Tetragonal HgGaTe2 from first principles

This crystal was derived from InGaTe2 (I4/mcm) by replacing In by Hg.

How was it computed?
Structure relaxed by r2SCAN in the program VASP. Also run on that structure: the hybrid HSE06 (VASP). Relaxed separately: PBEsol (GPAW).

Computing times, on virtual CPUs of a shared Intel Xeon server
Method | k-points | One run
r2SCAN (VASP) | 7×7×7 | not given
r2SCAN (GPAW) | 7×7×7 | 2.8 min on 8 CPUs
PBEsol (GPAW) | 7×7×7 | 2.3 min on 2 CPUs
TPSS (VASP) | 7×7×7 | not given
MS-PBEl (VASP) | 7×7×7 | not given
HSE06 (VASP) | 6×6×6 | not given
One run is the wall time to compute the 8-atom cell from scratch, at fixed geometry with those k-points, plus any analysis of its bands, orbitals and charges, which differs between methods. HSE06 (VASP) takes its exact exchange from every second k-point along each axis.

A machine-learned potential finds that this structure, once disturbed, distorts and gains at least 60 meV per atom. HSE06 tends to make a metal's bands too wide and its moments too large, so a GGA is often nearer to measurement. The density of states is a broadened average over interpolated bands, and can be 20% or more from the value at the Fermi level itself.

Where are the atoms?
The crystal is tetragonal (I4/mcm). Its primitive cell in JSON:
{"lattice_angstrom": [[-4.1455, 4.1455, 3.4109], [4.1455, -4.1455, 3.4109], [4.1455, 4.1455, -3.4109]], "species": ["Ga", "Ga", "Hg", "Hg", "Te", "Te", "Te", "Te"], "fractional": [[0.25, 0.75, 0.5], [0.75, 0.25, 0.5], [0.75, 0.75, 0.0], [0.25, 0.25, 0.0], [0.1732, 0.6732, 0.8463], [0.8268, 0.3268, 0.1537], [0.6732, 0.8268, 0.5], [0.3268, 0.1732, 0.5]]}

What is known of its stability?
At 0 K, PBEsol finds it unstable, with imaginary vibration at the zone centre (down to 26i cm⁻¹).

What does the calculation predict?
Method | Formation energy (eV/atom) | Volume per atom (Å³) | Density of states at E_F (states/eV per atom) | Highest phonon at Γ (cm⁻¹)
r2SCAN | −0.153 | 29.31 | 0.46 | n/a
HSE06 | n/a | n/a | 0.32 | n/a
PBEsol | −0.110 | 26.86 | 0.45 | 216

It has no band gap in r2SCAN, and the states at the Fermi level are mainly Te p and Hg s. It has none in HSE06 either.